Magnetic moments of K2V8O17 (C2/m)

The starting structure is that of K2Ti8O17 (C2/m), with Ti replaced by V.

Method
VASP relaxed the atoms and the lattice in PBE+U, with PBE PAW potentials (O, K_sv, V_pv), a 520 eV cutoff, Gaussian smearing of 0.05 eV, U = 3.25 eV on V d and 6×6×2 k-points along the computed cell's own vectors. r2SCAN was run once at that geometry, with no U, from the same starting spins. The spins are collinear and spin–orbit coupling is left out, so no moment has an orbital part. An atom's moment is the part within a sphere round it, so the atoms' moments needn't add up to the cell's. In a test, such moments on V to Ni lay typically 0.2 to 0.4 μB from measured ordered moments. In a test, a search of spin orders like the one below ended with antiparallel spins for three in four known antiferromagnets, and with parallel ones for seven in eight ferromagnets.

Computing times, on virtual CPUs of a shared server
Method | k-points | Work | Runs | Total CPU time
PBE+U (VASP) | 6×6×2 | 1 cell of 27 atoms, relaxed | 6 | 8.6 h
r2SCAN (VASP) | 6×6×2 | 1 cell of 27 atoms, fixed geometry | 1 | 2.8 h
A total includes any relaxation, mostly from another method's geometry, and further runs for band edges, spin states, other properties or references, whose cells and meshes can differ.

The PBE+U formation energy is against the pure elements, each relaxed by the same method but with no U on V. It includes the fitted corrections of Wang et al. (2021) that the Materials Project uses: −0.687 eV for each O and −1.700 eV for each V. In a test on known compounds, such values lay typically 0.05 eV per atom from measured enthalpies, and over 0.18 in one case of ten. It doesn't show whether the crystal is stable against other compounds.

Structure
The crystal is monoclinic, C2/m (No. 12), with a = 15.703 Å, b = 3.867 Å, c = 11.940 Å, β = 96.1°. These and the sites are of the conventional cell, and the computed one has 27 atoms.

Element | Site | Position | Spin moment in PBE+U (μB) | Spin moment in r2SCAN (μB)
O | 4i | 0.0647, 0, 0.2146 | −0.08 | −0.10
O | 4i | 0.1078, 0, 0.4573 | −0.10 | −0.12
O | 4i | 0.1496, 0, 0.7046 | −0.08 | −0.10
O | 4i | 0.8264, 0, 0.0669 | −0.11 | −0.13
O | 4i | 0.6369, 0, 0.0788 | −0.06 | −0.04
O | 4i | 0.3129, 0, 0.6808 | −0.02 | −0.01
O | 4i | 0.2716, 0, 0.4335 | −0.02 | 0.00
O | 4i | 0.2252, 0, 0.1820 | −0.01 | 0.00
O | 2a | 0, 0, 0 | −0.26 | −0.21
K | 4i | 0.4438, 0, 0.1991 | 0.00 | 0.00
V | 4i | 0.1078, 0, 0.0762 | 1.23 | 1.24
V | 4i | 0.1552, 0, 0.3322 | 1.08 | 1.04
V | 4i | 0.1988, 0, 0.5820 | 1.06 | 1.05
V | 4i | 0.7523, 0, 0.1624 | 1.10 | 1.08

Results
Property | Method and value
Net spin moment of the 27-atom cell | PBE+U gives 8.00 μB, r2SCAN gives 8.00 μB
Formation energy | PBE+U gives −2.452 eV/atom
Volume | PBE+U gives 13.35 Å³ per atom

In PBE+U the state given has parallel spins, and a gap at the computed k-points. Its spins started with sizes of 3 μB on V. The crystal was first relaxed from a start with parallel spins, and two other patterns of signs were then tried at that geometry. The first state is the one given. The nearest other had antiparallel spins that cancel, and lay 13 meV per atom of V above it. An order that wasn't tried may lie lower. The relaxation kept the symmetry of the atoms and their starting spins. Any distortions of under 0.02 Å were then averaged out.